Relaxed structures: KNbO3

In KNbO3, one Nb atom in 7 was replaced by Ti, Ta or W. All runs used one cell of 35 atoms, in which the atoms and the lattice relaxed.

Ti substituting for Nb in KNbO3 (R3m), 1 in 7, spin-polarized, relaxed in PBE (VASP):
{"group": "R3", "cell": {"a": 15.131, "c": 7.03}, "sites": [["K", "3a", 0, 0, 0.9884], ["K", "9b", 0.0474, 0.8101, 0.6512], ["K", "9b", 0.1437, 0.4299, 0.9862], ["Nb", "9b", 0.0466, 0.8105, 0.1669], ["Nb", "9b", 0.144, 0.4304, 0.4936], ["O", "9b", 0.0223, 0.4046, 0.3012], ["O", "9b", 0.0246, 0.9034, 0.305], ["O", "9b", 0.0706, 0.2145, 0.9692], ["O", "9b", 0.0715, 0.7133, 0.9682], ["O", "9b", 0.1171, 0.0231, 0.6394], ["O", "9b", 0.1663, 0.8329, 0.3022], ["O", "9b", 0.1917, 0.739, 0.6364], ["Ti", "3a", 0, 0, 0.5069]]}

Ta substituting for Nb in KNbO3 (R3m), 1 in 7, relaxed in PBE (VASP):
{"group": "R3", "cell": {"a": 15.159, "c": 7.048}, "sites": [["K", "3a", 0, 0, 0.9841], ["K", "9b", 0.0478, 0.8097, 0.6537], ["K", "9b", 0.142, 0.4279, 0.9869], ["Nb", "9b", 0.0473, 0.8093, 0.1667], ["Nb", "9b", 0.1432, 0.4296, 0.4992], ["O", "9b", 0.0018, 0.5021, 0.969], ["O", "9b", 0.0221, 0.4043, 0.3017], ["O", "9b", 0.0234, 0.9042, 0.3032], ["O", "9b", 0.0704, 0.2138, 0.9697], ["O", "9b", 0.0718, 0.7135, 0.9697], ["O", "9b", 0.1184, 0.0237, 0.636], ["O", "9b", 0.1915, 0.7394, 0.6359], ["Ta", "3a", 0, 0, 0.4954]]}

W substituting for Nb in KNbO3 (R3m), 1 in 7, relaxed in PBE (VASP):
{"group": "R3", "cell": {"a": 15.041, "c": 6.965}, "sites": [["K", "3a", 0, 0, 0.9787], ["K", "9b", 0.0475, 0.8102, 0.6446], ["K", "9b", 0.1435, 0.4294, 0.9796], ["Nb", "9b", 0.0497, 0.8097, 0.1416], ["Nb", "9b", 0.143, 0.4266, 0.4827], ["O", "9b", 0, 0.5, 0.9786], ["O", "9b", 0.0231, 0.4048, 0.3098], ["O", "9b", 0.0231, 0.907, 0.3163], ["O", "9b", 0.0715, 0.7151, 0.9808], ["O", "9b", 0.0716, 0.2137, 0.9788], ["O", "9b", 0.1161, 0.0232, 0.6411], ["O", "9b", 0.1913, 0.7383, 0.6452], ["W", "3a", 0, 0, 0.4788]]}
